Computed properties of Sr2TaO2S2 (Imm2)

Sr2TaO2S2 was derived from Sr2RuO2S2 (Imm2; itself made from Sr2RuO4 by substitution) by replacing Ru by Ta.

VASP relaxed the cell in PBE, with PBE PAW potentials (O, S, Sr_sv, Ta_pv), a 520 eV cutoff, Gaussian smearing of 0.1 eV. A copy was also relaxed with the machine-learned potential MACE-MPA-0.

Computing times, on virtual CPUs of a shared server
Method | k-points | One run
PBE (VASP) | 10×10×10 | 4.4 min on 2 CPUs
r2SCAN (VASP) | 10×10×10 | 5.5 min on 4 CPUs
MACE-MPA-0 | n/a | under 1 s on 1 CPU
One run is the wall time to compute the 7-atom cell from scratch, at fixed geometry with those k-points, plus any analysis of its bands, orbitals and charges, which differs between methods.

A machine-learned potential finds that this structure, once disturbed, distorts and gains at least 12 meV per atom. The density of states is a broadened average over interpolated bands, and can be 20% or more from the value at the Fermi level itself. The formation energy's elemental references include the S8 molecule.

Property | PBE | MACE-MPA-0
Formation energy (eV/atom) | −2.139 | −2.246
Volume per atom (Å³) | 19.96 | 19.77
Density of states at E_F (states/eV per atom) | 0.40 | n/a

It has no band gap in PBE, and the states at the Fermi level are mainly Ta d.

At 0 K, MACE-MPA-0 finds it unstable, with imaginary vibration at the zone centre (down to 73i cm⁻¹).

The crystal is orthorhombic (Imm2). Its primitive cell in POSCAR format:
Sr2TaO2S2
1.0
0 4.0644 0
0 0 4.7821
7.1889 -2.0322 -2.391
O S Sr Ta
2 2 2 1
Direct
0.8413 0.8413 0.6825
0.4736 0.9736 0.9472
0.1679 0.1679 0.3357
0.0079 0.5079 0.0158
0.6677 0.6677 0.3354
0.3652 0.3652 0.7304
0.9765 0.9765 0.9529